Relaxed structures: SrNbO3

Biaxial strain was applied to SrNbO3 in the (001) plane. Positive strain is tensile. The atoms and the rest of the lattice relaxed, so that the only stress is the imposed one.

SrNbO3 (Pm-3m), -2.4% biaxial strain in the (001) plane, relaxed in PBE (VASP):
{"group": "P4/mmm", "cell": {"a": 3.964, "c": 4.125}, "sites": [["Nb", "1a", 0, 0, 0], ["O", "1b", 0, 0, 0.5], ["O", "2f", 0, 0.5, 0], ["Sr", "1d", 0.5, 0.5, 0.5]]}

SrNbO3 (Pm-3m), -1.2% biaxial strain in the (001) plane, relaxed in PBE (VASP):
{"group": "P4/mmm", "cell": {"a": 4.013, "c": 4.093}, "sites": [["Nb", "1a", 0, 0, 0], ["O", "1b", 0, 0, 0.5], ["O", "2f", 0, 0.5, 0], ["Sr", "1d", 0.5, 0.5, 0.5]]}

SrNbO3 (Pm-3m), +1.2% biaxial strain in the (001) plane, relaxed in PBE (VASP):
{"group": "P4/mmm", "cell": {"a": 4.111, "c": 4.032}, "sites": [["Nb", "1a", 0, 0, 0], ["O", "1b", 0, 0, 0.5], ["O", "2f", 0, 0.5, 0], ["Sr", "1d", 0.5, 0.5, 0.5]]}

SrNbO3 (Pm-3m), +2.4% biaxial strain in the (001) plane, relaxed in PBE (VASP):
{"group": "P4/mmm", "cell": {"a": 4.159, "c": 4.007}, "sites": [["Nb", "1a", 0, 0, 0], ["O", "1b", 0, 0, 0.5], ["O", "2f", 0, 0.5, 0], ["Sr", "1d", 0.5, 0.5, 0.5]]}

SrNbO3 (Pm-3m), +2.4% biaxial strain in the (001) plane, other dimensions held, relaxed in PBE (VASP):
{"group": "P4/mmm", "cell": {"a": 4.159, "c": 4.062}, "sites": [["Nb", "1a", 0, 0, 0], ["O", "1b", 0, 0, 0.5], ["O", "2f", 0, 0.5, 0], ["Sr", "1d", 0.5, 0.5, 0.5]]}
